Relaxed structures: Ta3Ge5

In Ta3Ge5, every Ge atom was replaced by Si or As. Each began in the structure of Ta3Ge5, and the atoms and the lattice relaxed within its symmetry.

Ta3Ge5 (Pmmm), unstable to distortion according to a learned potential, relaxed in revTPSS (VASP):
{"group": "Pmmm", "cell": {"a": 3.625, "b": 3.644, "c": 9.981}, "sites": [["Ge", "1a", 0, 0, 0], ["Ge", "1c", 0, 0, 0.5], ["Ge", "1h", 0.5, 0.5, 0.5], ["Ge", "2r", 0, 0.5, 0.2124], ["Ta", "1f", 0.5, 0.5, 0], ["Ta", "2s", 0.5, 0, 0.2834]]}

Ta3Ge5 (Pmmm), unstable to distortion according to a learned potential, relaxed in PBEsol (CP2K):
{"group": "Pmmm", "cell": {"a": 3.646, "b": 3.672, "c": 10.096}, "sites": [["Ge", "1a", 0, 0, 0], ["Ge", "1c", 0, 0, 0.5], ["Ge", "1h", 0.5, 0.5, 0.5], ["Ge", "2r", 0, 0.5, 0.213], ["Ta", "1f", 0.5, 0.5, 0], ["Ta", "2s", 0.5, 0, 0.2834]]}

Ta3Si5 (Pmmm), unstable to distortion according to a learned potential, relaxed in PBEsol (CP2K):
{"group": "Pmmm", "cell": {"a": 3.522, "b": 3.541, "c": 9.745}, "sites": [["Si", "1a", 0, 0, 0], ["Si", "1c", 0, 0, 0.5], ["Si", "1h", 0.5, 0.5, 0.5], ["Si", "2s", 0.5, 0, 0.2069], ["Ta", "1f", 0.5, 0.5, 0], ["Ta", "2r", 0, 0.5, 0.2832]]}

Ta3As5 (Pmmm), unstable to distortion according to a learned potential, relaxed in revTPSS (VASP):
{"group": "Pmmm", "cell": {"a": 3.24, "b": 4.454, "c": 9.236}, "sites": [["As", "1a", 0, 0, 0], ["As", "1c", 0, 0, 0.5], ["As", "1h", 0.5, 0.5, 0.5], ["As", "2r", 0, 0.5, 0.2254], ["Ta", "1f", 0.5, 0.5, 0], ["Ta", "2s", 0.5, 0, 0.249]]}

Ta3As5 (Pmmm), unstable to distortion according to a learned potential, relaxed in PBEsol (CP2K):
{"group": "Pmmm", "cell": {"a": 3.25, "b": 4.48, "c": 9.271}, "sites": [["As", "1a", 0, 0, 0], ["As", "1c", 0, 0, 0.5], ["As", "1h", 0.5, 0.5, 0.5], ["As", "2r", 0, 0.5, 0.2254], ["Ta", "1f", 0.5, 0.5, 0], ["Ta", "2s", 0.5, 0, 0.2487]]}

Ta3Si5 (Pmmm), held on the lattice of Ta3Ge5, relaxed in PBE (VASP):
{"group": "Pmmm", "cell": {"a": 3.652, "b": 3.677, "c": 10.184}, "sites": [["Si", "1a", 0, 0, 0], ["Si", "1c", 0, 0, 0.5], ["Si", "1h", 0.5, 0.5, 0.5], ["Si", "2r", 0, 0.5, 0.2054], ["Ta", "1f", 0.5, 0.5, 0], ["Ta", "2s", 0.5, 0, 0.2851]]}

Ta3Si5 (Pmmm), held on the lattice of Ta3Ge5, relaxed in PBEsol (CP2K):
{"group": "Pmmm", "cell": {"a": 3.646, "b": 3.672, "c": 10.096}, "sites": [["Si", "1a", 0, 0, 0], ["Si", "1c", 0, 0, 0.5], ["Si", "1h", 0.5, 0.5, 0.5], ["Si", "2r", 0, 0.5, 0.2062], ["Ta", "1f", 0.5, 0.5, 0], ["Ta", "2s", 0.5, 0, 0.2847]]}
